Computed properties of Ag2InAlO4 (P-3m1)

This crystal was built from Cu2InAlO4 (P-3m1; itself made from CuInO2 by substitution) by replacing Cu by Ag.

How was it computed?
The geometry is from PBE (VASP, 520 eV cutoff) under symmetry constraints. Single-point runs followed with the hybrid HSE06 (VASP) and LAK (VASP). Values from the machine-learned potential SevenNet-0+D3(BJ) follow a separate relaxation.

Computing times, on virtual CPUs of a shared server
Method | k-points | One run
PBE (VASP) | 10×10×2 | 85 s on 1 CPU
LAK (VASP) | 10×10×2 | 6.5 min on 2 CPUs
HSE06 (VASP) | 6×6×1 | 5.3 min on 4 CPUs
SevenNet-0+D3(BJ) | n/a | 1.9 s on 1 CPU
One run is the wall time to compute the 8-atom cell from scratch, at fixed geometry with those k-points, plus any analysis of its bands, orbitals and charges, which differs between methods.

Where are the atoms?
The crystal is trigonal (P-3m1). Its primitive cell in POSCAR format:
Ag2InAlO4
1.0
3.1161 0 0
-1.5581 2.6987 0
0 0 12.6445
O Al Ag In
4 1 2 1
Direct
0.3333 0.6667 0.0943
0.6667 0.3333 0.5718
0.3333 0.6667 0.4282
0.6667 0.3333 0.9057
0 0 0.5
0.6667 0.3333 0.7393
0.3333 0.6667 0.2607
0 0 0

Al has 6 O at 2.02 Å; In has 6 O at 2.16 Å.

What does the calculation predict?
Band gap (eV): PBE gives 0.67, HSE06 gives 1.97, LAK gives 1.30
Formation energy (eV/atom): PBE gives −1.428, SevenNet-0+D3(BJ) gives −1.479
Volume per atom (Å³): PBE gives 13.29, SevenNet-0+D3(BJ) gives 12.95
Mean static permittivity: PBE gives 10.6
Bulk modulus (GPa): PBE gives 126, SevenNet-0+D3(BJ) gives 128
Harmonic-mean electron mass (m_e): PBE gives 0.339, LAK gives 0.380
Mean electronic permittivity: PBE gives 5.71

In PBE the gap is indirect; the valence edge is mainly Ag d and O p.

What is known of its stability?
At 0 K, PBE finds no imaginary vibration at the zone centre.